Trigonal BaScMg2In2 from first principles

This crystal was modelled from BaCaMg2In2 (P-3m1) by replacing Ca by Sc.

Our DFT code relaxed the cell in r2SCAN, with our DFT code's soft PAW datasets, plane waves to 500 eV, Gaussian smearing of 0.1 eV. A copy was also relaxed with the hybrid HSE06 (our DFT code).

Computing times, on virtual CPUs of a shared AMD EPYC server
Method | k-points | One run
r2SCAN (our DFT code) | 8×8×4 | 54 s on 1 CPU
r2SCAN-L (VASP) | 8×8×4 | not given
LAK (VASP) | 8×8×4 | not given
HSE06 (our DFT code) | 7×7×3 | 55 s on 2 CPUs
One run is the wall time to compute the 6-atom cell from scratch, at fixed geometry with those k-points, plus any analysis of its bands, orbitals and charges, which differs between methods.

The plasma energy is the unscreened one, from the bands' slopes on the Fermi surface, which was sampled on a fine grid of its own, and not on the k-mesh. It is not the plasmon's energy, which is shifted by transitions between bands. Among metals that have been measured, Drude fits to optical data mostly come within 10% of such values for simple and noble metals. They are up to about 40% lower for transition metals and their compounds, and lower still for strongly correlated ones. The mean over directions is a root mean square, and can be far from the value in any one direction: here the values in the basal plane and along c differ by a factor of up to 1.7. The resistivity is only the part that phonons cause in a perfect, ordered crystal, by the Boltzmann equation with harmonic phonons and no thermal expansion. In tests, half of 74 compounds measured 1.1 to 2 times r2SCAN's value, or 1.2 to 2.1 times PBEsol's, in part from their defects. A quarter measured more, carbides often several times as much, and a few about a third less than was computed. The mean over directions is the inverse of the mean conductivity, and is near a polycrystal's value. HSE06 tends to make a metal's bands too wide and its moments too large, so a GGA is often nearer to measurement.

Formation energy (eV/atom): r2SCAN gives −0.390, HSE06 gives −0.348
Volume per atom (Å³): r2SCAN gives 29.00, HSE06 gives 29.04
Resistivity from phonons at 300 K (mean over directions), in μΩ cm: r2SCAN gives 53.3
Drude plasma energy (mean over directions), in eV: r2SCAN gives 3.17

It has no band gap in r2SCAN, and the states at the Fermi level are mainly In p and Sc d. It has none in HSE06 either.

At 0 K, r2SCAN finds no imaginary vibration in a supercell of 48 atoms.

Trigonal, P-3m1 (No. 164), with a = 4.925 Å, c = 8.285 Å
Mg 2d (1/3, 2/3, 0.328)
Sc 1b (0, 0, 1/2)
In 2d (2/3, 1/3, 0.300)
Ba 1a (0, 0, 0)